Crystal record: Co4NiVS8 (R3m)

The starting structure is a calculated one from the Alexandria database (agm004919544).

How was it computed?
r2SCAN: meta-GGA DFT (our DFT code), gave the structure
PBEsol: plane-wave DFT (our DFT code), relaxed for itself
MACE-MPA-0: machine-learned potential, relaxed for itself

Computing times, on virtual CPUs of a shared AMD EPYC server
Method | k-points | One run
r2SCAN (our DFT code) | 6×6×6 | 3 min on 2 CPUs
r2SCAN (GPAW) | 6×6×6 | not given
PBEsol (our DFT code) | 6×6×6 | 2.7 min on 1 CPU
OFR2 (VASP) | 6×6×6 | not given
r2SCAN+rVV10 (our DFT code) | 6×6×6 | 1.8 min on 2 CPUs
HSE06 (VASP) | 3×3×3 | not given
MACE-MPA-0 | n/a | under 1 s on 1 CPU
PBEsol+DMFT (w2dynamics) | 6×6×6 | not given
One run is the wall time to compute the 14-atom cell from scratch, at fixed geometry with those k-points, plus any analysis of its bands, orbitals and charges, which differs between methods. DMFT's k-points and times are for primitive cells, which can have fewer atoms, and one run covers its bands and all the iterations of its loop.

The formation energy's elemental references include the S8 molecule. Bulk Co4NiVS8 was computed with parallel spins. At its relaxed geometry under PBEsol, the lower of two antiparallel starts ends within 15 meV per magnetic atom, so the true order is left open. That test may not hold for r2SCAN, which finds much larger moments.

Where are the atoms?
{"space_group": "R3m (No. 160, hexagonal axes)", "abc_angstrom": [6.795, 6.795, 15.802], "angles": [90, 90, 120], "sites": [["S", "3a", 0, 0, 0.3855], ["S", "3a", 0, 0, 0.866], ["S", "9b", 0.3348, 0.1674, 0.0501], ["S", "9b", 0.1836, 0.3673, 0.2059], ["V", "3a", 0, 0, 0.6532], ["Co", "3a", 0, 0, 0.2458], ["Co", "9b", 0.503, 0.0061, 0.1238], ["Ni", "3a", 0, 0, 0.0022]]}

What does the calculation predict?
Property | r2SCAN | PBEsol | MACE-MPA-0
Band gap (eV) | 0.04 | 0.00 | n/a
Formation energy (eV/atom) | −0.668 | −0.650 | −0.507
Spin moment per atom (μB) | 0.21 | 0.07 | n/a
Volume per atom (Å³) | 15.05 | 14.19 | 14.85

The r2SCAN gap is so narrow that the bands may be crossed or inverted. The hybrid HSE06 in our DFT code has no result, as its electronic state failed the program's own checks. Dynamical mean-field theory (PBEsol+DMFT in w2dynamics; U = 7.3 eV and J = 0.88 eV on Co d; U = 8.5 eV and J = 0.93 eV on Ni d; U = 4.9 eV and J = 0.64 eV on V d; a static U of 3 eV on S p) describes the paramagnet at 600 K. Such results depend on U and J, and some true Mott insulators stay metals. The paramagnet is a bad metal, in which d electrons of Co scatter too strongly to form quasiparticles, so it has no mass enhancement. It has unscreened d moments of up to 1.6 μB.

What is known of its stability?
At 0 K, PBEsol finds no imaginary vibration at the zone centre.